Relaxed structures: V

The crystal structure of V was changed from bcc to fcc, Pm-3n, R-3m or hcp. The composition was held, and the atoms and the lattice relaxed within each structure's symmetry.

V (Im-3m), started as bcc, relaxed in GAM (VASP):
{"group": "Im-3m", "cell": {"a": 3.006}, "sites": [["V", "2a", 0, 0, 0]]}

V (Im-3m), started as bcc, relaxed in N12-SX (VASP):
{"group": "Im-3m", "cell": {"a": 2.979}, "sites": [["V", "2a", 0, 0, 0]]}

V (Fm-3m), unstable to distortion according to a learned potential, relaxed in r2SCAN (VASP):
{"group": "Fm-3m", "cell": {"a": 3.804}, "sites": [["V", "4a", 0, 0, 0]]}

V (Fm-3m), unstable to distortion according to a learned potential, relaxed in PBEsol (VASP):
{"group": "Fm-3m", "cell": {"a": 3.77}, "sites": [["V", "4a", 0, 0, 0]]}

V (Fm-3m), unstable to distortion according to a learned potential, relaxed in GAM (VASP):
{"group": "Fm-3m", "cell": {"a": 3.824}, "sites": [["V", "4a", 0, 0, 0]]}

V (Fm-3m), unstable to distortion according to a learned potential, relaxed in LDA (Quantum ESPRESSO):
{"group": "Fm-3m", "cell": {"a": 3.73}, "sites": [["V", "4a", 0, 0, 0]]}

V (Fm-3m), unstable to distortion according to a learned potential, relaxed in SCAN (VASP):
{"group": "Fm-3m", "cell": {"a": 3.793}, "sites": [["V", "4a", 0, 0, 0]]}

V (Pm-3n), relaxed in GAM (VASP):
{"group": "Pm-3n", "cell": {"a": 4.794}, "sites": [["V", "2a", 0, 0, 0], ["V", "6c", 0, 0.5, 0.25]]}

V (Pm-3n), relaxed in LDA (Quantum ESPRESSO):
{"group": "Pm-3n", "cell": {"a": 4.678}, "sites": [["V", "2a", 0, 0, 0], ["V", "6c", 0, 0.5, 0.25]]}

V (Pm-3n), relaxed in SCAN (VASP):
{"group": "Pm-3n", "cell": {"a": 4.74}, "sites": [["V", "2a", 0, 0, 0], ["V", "6c", 0, 0.5, 0.25]]}

V (P63/mmc), unstable to distortion according to a learned potential, relaxed in r2SCAN (VASP):
{"group": "P6_3/mmc", "cell": {"a": 2.602, "c": 4.666}, "sites": [["V", "2c", "1/3", "2/3", 0.25]]}

V (P63/mmc), unstable to distortion according to a learned potential, relaxed in GAM (VASP):
{"group": "P6_3/mmc", "cell": {"a": 2.642, "c": 4.605}, "sites": [["V", "2c", "1/3", "2/3", 0.25]]}

V (P63/mmc), unstable to distortion according to a learned potential, relaxed in LDA (Quantum ESPRESSO):
{"group": "P6_3/mmc", "cell": {"a": 2.538, "c": 4.624}, "sites": [["V", "2c", "1/3", "2/3", 0.25]]}

V (P63/mmc), unstable to distortion according to a learned potential, relaxed in SCAN (VASP):
{"group": "P6_3/mmc", "cell": {"a": 2.58, "c": 4.674}, "sites": [["V", "2c", "1/3", "2/3", 0.25]]}
